Mg2Sn3Ge3O8 (Pm)

Mg2Sn3Ge3O8 was built from MgSn3O4 (P21/m; itself made from SnO by substitution) by replacing 50% of the Sn by Ge in an ordered pattern.

Method
We optimised the atoms and lattice with plane-wave PBEsol in VASP, keeping the symmetry. We then ran the hybrid HSE06@PBE (GPAW) on the result.

Computing times, on virtual CPUs of a shared server
Method | k-points | One run
PBEsol (VASP) | 6×6×2 | not given
HSE06@PBE (GPAW) | 3×3×1 | 2.1 min on 4 CPUs
One run is the wall time to compute the 16-atom cell from scratch, at fixed geometry with those k-points, plus any analysis of its bands, orbitals and charges, which differs between methods.

A machine-learned potential finds that this structure, once disturbed, distorts and gains at least 8 meV per atom. The HSE06@PBE k-mesh misses a band edge, which was reached by a step of 0.63 eV along the PBEsol bands. In PBEsol, the conduction edge lies off the points of symmetry and was only roughly located, which at times puts the electron mass 10% or more off.

Structure
Monoclinic, Pm (No. 6), with a = 4.333 Å, b = 3.953 Å, c = 13.332 Å, β = 97.8°
O 1b (0.064, 1/2, 0.5700), 1a (0.076, 0, 0.7012), 1b (0.924, 1/2, 0.2946), 1a (0.963, 0, 0.4394), 1b (0.761, 1/2, 0.0239), 1a (0.807, 0, 0.1676), 1b (0.191, 1/2, 0.8304), 1a (0.241, 0, 0.9751)
Mg 1a (0.777, 0, 0.0168), 1b (0.224, 1/2, 0.9811)
Ge 1a (0.260, 0, 0.5665), 1b (0.631, 1/2, 0.1723), 1a (0.370, 0, 0.8241)
Sn 1b (0.823, 1/2, 0.7056), 1a (0.176, 0, 0.2928), 1b (0.710, 1/2, 0.4384)

Stability
At 0 K, the machine-learned potential SevenNet-l3i5 finds it unstable, with imaginary vibration at the zone centre (down to 204i cm⁻¹).

Properties
Method | Band gap (eV) | Formation energy (eV/atom) | Volume per atom (Å³) | Harmonic-mean electron mass (m_e)
PBEsol | 0.82 | −1.567 | 14.14 | 0.429
HSE06@PBE | 1.38 | n/a | n/a | n/a

In PBEsol the gap is indirect; the valence edge is mainly O p and Sn s. Local-orbital PBEsol in the program CP2K has no result, as its relaxation didn't settle in 14 steps. mBJ in the program VASP has no result, as it failed a test of convergence.